Relaxed structures: SiO2

Films of SiO2 were cut with (0001) or (10-10) faces. Each has the bulk's composition, and bare surfaces. The in-plane lattice was held at the bulk's, and all atoms relaxed.

The (10-10) surface of SiO2 (P3121), 10.0 Å film, relaxed in PBEsol (GPAW):
21
Lattice="4.9496 0 0 0 5.4511 0 0 0 22.8488" pbc="T T F"
O 3.798 0.302 7.016
Si 4.647 1.408 7.649
O 4.298 2.992 7.75
O 1.099 1.156 8.45
O 2.229 4.206 8.993
Si 3.737 3.637 9.15
Si 1.259 5.382 9.541
O 4.725 4.753 9.817
O 3.693 2.337 10.183
O 1.825 0.569 10.932
Si 2.761 1.817 11.424
O 1.825 3.065 11.917
O 3.693 1.297 12.666
O 4.725 4.332 13.032
Si 1.259 3.703 13.308
Si 3.737 5.448 13.699
O 2.229 4.879 13.856
O 1.099 2.478 14.398
O 4.298 0.642 15.099
Si 4.647 2.226 15.199
O 3.798 3.332 15.833
